Relaxed structures: CaZn2Sb2

Films of CaZn2Sb2 with (10-11) faces were cut to different thicknesses. Each has the bulk's composition, and bare surfaces. The in-plane lattice was held at the bulk's, and all atoms relaxed.

The (10-11) surface of CaZn2Sb2 (P-3m1), 6.8 Å film, relaxed in r2SCAN (VASP):
10
Lattice="4.4441 0 0 -2.2221 8.403 0 0 0 18.4313" pbc="T T F"
Sb 2.222 7.972 7.128
Zn 0 6.606 7.183
Sb 0 4.055 7.559
Ca 2.222 1.764 7.666
Zn 2.222 5.191 8.687
Zn 0 0.214 9.744
Ca 0 3.641 10.765
Sb 2.222 1.35 10.872
Zn 0 7.202 11.248
Sb 2.222 5.836 11.303

The (10-11) surface of CaZn2Sb2 (P-3m1), 6.8 Å film, relaxed in PBEsol (VASP):
10
Lattice="4.4179 0 0 -2.209 8.2788 0 0 0 18.4313" pbc="T T F"
Sb 2.209 7.862 7.192
Zn 0 6.495 7.268
Sb 0 3.938 7.491
Ca 2.209 1.712 7.758
Zn 2.209 5.103 8.619
Zn 0 0.222 9.813
Ca 0 3.613 10.674
Sb 2.209 1.387 10.94
Sb 2.209 5.742 11.24
Zn 0 7.108 11.163

The (10-11) surface of CaZn2Sb2 (P-3m1), 10.2 Å film, relaxed in r2SCAN (VASP):
15
Lattice="4.4441 0 0 -2.2221 8.403 0 0 0 21.8256" pbc="T T F"
Sb 2.222 7.97 7.117
Zn 0 6.599 7.152
Ca 2.222 1.763 7.608
Sb 0 4.045 7.575
Zn 2.222 5.164 8.606
Zn 2.222 8.393 9.796
Sb 2.222 1.257 10.686
Ca 0 3.603 10.913
Sb 2.222 5.949 11.139
Zn 0 7.217 12.029
Zn 2.222 2.043 13.219
Ca 2.222 5.443 14.217
Sb 0 3.162 14.25
Zn 0 0.608 14.674
Sb 0 7.64 14.709

The (10-11) surface of CaZn2Sb2 (P-3m1), 10.2 Å film, relaxed in PBEsol (VASP):
15
Lattice="4.4179 0 0 -2.209 8.2788 0 0 0 21.8256" pbc="T T F"
Sb 2.209 7.83 7.137
Zn 0 6.46 7.235
Sb 0 3.912 7.6
Ca 2.209 1.689 7.667
Zn 2.209 5.063 8.606
Zn 2.209 8.275 9.8
Sb 2.209 1.245 10.703
Ca 0 3.55 10.913
Sb 2.209 5.855 11.123
Zn 0 7.104 12.025
Zn 2.209 2.037 13.22
Sb 0 3.189 14.226
Ca 2.209 5.411 14.158
Zn 0 0.64 14.591
Sb 0 7.549 14.688

The (10-11) surface of CaZn2Sb2 (P-3m1), 13.6 Å film, relaxed in r2SCAN (VASP):
20
Lattice="4.4441 0 0 -2.2221 8.403 0 0 0 25.2199" pbc="T T F"
Zn 0 6.625 7.139
Sb 2.222 7.994 7.101
Ca 2.222 1.791 7.589
Sb 0 4.078 7.569
Zn 2.222 5.211 8.616
Zn 0 0.002 9.78
Sb 2.222 1.304 10.664
Ca 0 3.635 10.868
Sb 2.222 5.951 11.167
Zn 0 7.246 11.909
Zn 2.222 1.762 13.311
Sb 0 3.057 14.053
Ca 2.222 5.374 14.352
Sb 0 7.704 14.555
Zn 0 0.603 15.44
Zn 0 3.797 16.604
Ca 0 7.217 17.631
Sb 2.222 4.931 17.651
Sb 0 1.015 18.119
Zn 2.222 2.384 18.081

The (10-11) surface of CaZn2Sb2 (P-3m1), 13.6 Å film, relaxed in PBEsol (VASP):
20
Lattice="4.4179 0 0 -2.209 8.2788 0 0 0 25.2199" pbc="T T F"
Zn 0 6.464 7.233
Sb 2.209 7.83 7.173
Sb 0 3.921 7.591
Ca 2.209 1.695 7.667
Zn 2.209 5.072 8.629
Zn 2.209 8.258 9.839
Sb 2.209 1.282 10.704
Ca 0 3.558 10.872
Sb 2.209 5.811 11.176
Zn 0 7.101 11.896
Zn 2.209 1.774 13.324
Sb 0 3.065 14.044
Ca 2.209 5.317 14.348
Sb 0 7.593 14.515
Zn 0 0.617 15.381
Zn 0 3.803 16.591
Sb 2.209 4.954 17.629
Ca 0 7.18 17.553
Sb 0 1.045 18.047
Zn 2.209 2.411 17.987
